Relaxed structures: IrSiTe

Films of IrSiTe with (001) faces were cut to different thicknesses. Each has the bulk's composition, and bare surfaces. Indices refer to the conventional cell of the ordered crystal (P21/c). The in-plane lattice was held at the bulk's, and all atoms relaxed.

The (001) surface of IrSiTe (P21/c), 5.8 Å film, relaxed in r2SCAN (VASP):
12
Lattice="6.3584 0 0 0 6.2911 0 0 0 17.1677" pbc="T T F"
Te 1.756 2.434 6.479
Si 5.111 1.007 7.121
Te 3.231 5.496 7.188
Ir 4.175 3.046 7.409
Ir 0.777 0.076 7.473
Si 0.012 4.136 7.638
Si 3.779 2.155 9.529
Ir 3.015 6.215 9.695
Ir 5.975 3.245 9.759
Te 0.56 0.796 9.98
Si 5.039 5.285 10.047
Te 2.035 3.857 10.689

The (001) surface of IrSiTe (P21/c), 5.8 Å film, relaxed in PBEsol (GPAW):
12
Lattice="6.3013 0 0 0 6.2575 0 0 0 17.1677" pbc="T T F"
Te 1.754 2.427 6.523
Te 3.212 5.487 7.132
Si 5.078 1.037 7.172
Ir 4.135 3.072 7.43
Ir 0.8 0.104 7.535
Si 0.031 4.139 7.639
Si 3.726 2.118 9.529
Ir 2.957 6.154 9.633
Ir 5.924 3.186 9.737
Te 0.545 0.77 10.036
Si 4.98 5.22 9.996
Te 2.003 3.83 10.645

The (001) surface of IrSiTe (P21/c), 8.7 Å film, relaxed in r2SCAN (VASP):
18
Lattice="6.3584 0 0 0 6.2911 0 0 0 20.0716" pbc="T T F"
Te 1.753 2.4 6.386
Si 4.984 0.959 6.97
Ir 0.679 6.281 7.077
Ir 4.107 3 7.461
Si 6.282 4.078 7.545
Te 3.164 5.513 7.606
Te 0.542 0.749 9.507
Si 3.742 2.187 9.585
Ir 5.888 3.233 9.796
Ir 2.978 0.087 10.275
Si 5.124 5.332 10.487
Te 1.965 3.894 10.565
Si 2.584 0.932 12.526
Te 5.702 2.368 12.466
Ir 4.759 6.146 12.611
Ir 1.829 3.135 12.994
Si 3.882 4.105 13.102
Te 0.755 5.546 13.685

The (001) surface of IrSiTe (P21/c), 8.7 Å film, relaxed in PBEsol (GPAW):
18
Lattice="6.3013 0 0 0 6.2575 0 0 0 20.0716" pbc="T T F"
Te 1.766 2.379 6.432
Si 4.966 0.966 6.988
Ir 0.714 6.251 7.086
Ir 4.08 3.001 7.484
Si 6.25 4.064 7.546
Te 3.155 5.483 7.655
Te 0.541 0.744 9.507
Si 3.704 2.159 9.598
Ir 5.847 3.2 9.789
Ir 2.94 0.071 10.282
Si 5.082 5.288 10.474
Te 1.944 3.873 10.565
Te 5.631 2.354 12.417
Si 2.537 0.935 12.525
Ir 4.707 6.129 12.587
Ir 1.771 3.123 12.986
Si 3.821 4.095 13.084
Te 0.72 5.508 13.64

The (001) surface of IrSiTe (P21/c), 11.6 Å film, relaxed in r2SCAN (VASP):
24
Lattice="6.3584 0 0 0 6.2911 0 0 0 22.9755" pbc="T T F"
Te 1.753 2.417 6.374
Si 4.976 0.967 6.93
Ir 0.676 0.007 7.06
Ir 4.105 3.013 7.441
Si 6.274 4.1 7.536
Te 3.167 5.522 7.625
Te 0.514 0.77 9.479
Si 3.71 2.215 9.564
Ir 5.858 3.255 9.782
Ir 2.954 0.103 10.281
Si 5.1 5.358 10.503
Te 1.961 3.897 10.635
Te 5.622 2.394 12.34
Si 2.483 0.933 12.472
Ir 4.628 6.188 12.694
Ir 1.724 3.036 13.193
Si 3.872 4.076 13.412
Te 0.71 5.521 13.496
Te 4.416 0.769 15.35
Si 1.308 2.191 15.44
Ir 3.478 3.278 15.535
Ir 0.548 6.284 15.916
Si 2.607 5.325 16.046
Te 5.829 3.874 16.601

The (001) surface of IrSiTe (P21/c), 11.6 Å film, relaxed in PBEsol (GPAW):
24
Lattice="6.3013 0 0 0 6.2575 0 0 0 22.9755" pbc="T T F"
Te 1.776 2.397 6.434
Si 4.969 0.973 6.957
Ir 0.725 0.014 7.082
Ir 4.092 3.014 7.474
Si 6.255 4.089 7.553
Te 3.171 5.492 7.687
Te 0.525 0.772 9.491
Si 3.685 2.192 9.584
Ir 5.833 3.229 9.788
Ir 2.927 0.091 10.297
Si 5.071 5.321 10.5
Te 1.951 3.88 10.654
Te 5.564 2.377 12.322
Si 2.443 0.937 12.475
Ir 4.588 6.167 12.678
Ir 1.681 3.029 13.188
Si 3.829 4.066 13.391
Te 0.688 5.486 13.485
Te 4.343 0.765 15.289
Si 1.259 2.169 15.423
Ir 3.422 3.243 15.502
Ir 0.488 6.244 15.894
Si 2.546 5.285 16.018
Te 5.739 3.86 16.542

The (001) surface of IrSiTe (P21/c), 14.5 Å film, relaxed in r2SCAN (VASP):
30
Lattice="6.3584 0 0 0 6.2911 0 0 0 25.8794" pbc="T T F"
Te 1.756 2.399 6.385
Si 4.978 0.952 6.925
Ir 0.677 6.289 7.058
Ir 4.107 3.002 7.429
Si 6.271 4.093 7.526
Te 3.167 5.509 7.624
Te 0.504 0.754 9.477
Si 3.696 2.207 9.553
Ir 5.849 3.24 9.775
Ir 2.944 0.091 10.274
Si 5.092 5.345 10.5
Te 1.952 3.89 10.636
Te 5.59 2.395 12.327
Si 2.454 0.922 12.458
Ir 4.6 6.185 12.688
Ir 1.699 3.039 13.191
Si 3.845 4.067 13.421
Te 0.709 5.541 13.553
Te 4.346 0.744 15.244
Si 1.207 2.2 15.379
Ir 3.355 3.236 15.605
Ir 0.45 0.095 16.105
Si 2.603 5.353 16.326
Te 5.795 3.9 16.402
Te 3.132 2.364 18.255
Si 0.027 0.948 18.353
Ir 2.192 6.148 18.45
Ir 5.621 3.143 18.821
Si 1.321 4.097 18.954
Te 4.543 5.544 19.494

The (001) surface of IrSiTe (P21/c), 14.5 Å film, relaxed in PBEsol (GPAW):
30
Lattice="6.3013 0 0 0 6.2575 0 0 0 25.8794" pbc="T T F"
Te 1.788 2.379 6.458
Si 4.98 0.958 6.963
Ir 0.735 0.003 7.091
Ir 4.103 3.003 7.473
Si 6.26 4.081 7.554
Te 3.182 5.479 7.695
Te 0.524 0.754 9.5
Si 3.68 2.183 9.584
Ir 5.833 3.212 9.791
Ir 2.927 0.077 10.302
Si 5.073 5.304 10.511
Te 1.953 3.872 10.664
Te 5.544 2.374 12.319
Si 2.427 0.925 12.471
Ir 4.574 6.16 12.685
Ir 1.668 3.031 13.195
Si 3.815 4.053 13.408
Te 0.699 5.503 13.561
Te 4.29 0.743 15.215
Si 1.169 2.176 15.368
Ir 3.316 3.206 15.577
Ir 0.41 0.083 16.089
Si 2.563 5.312 16.295
Te 5.719 3.883 16.38
Te 3.061 2.35 18.185
Si 6.283 0.952 18.325
Ir 2.139 6.132 18.407
Ir 5.507 3.132 18.788
Si 1.262 4.087 18.916
Te 4.455 5.508 19.422
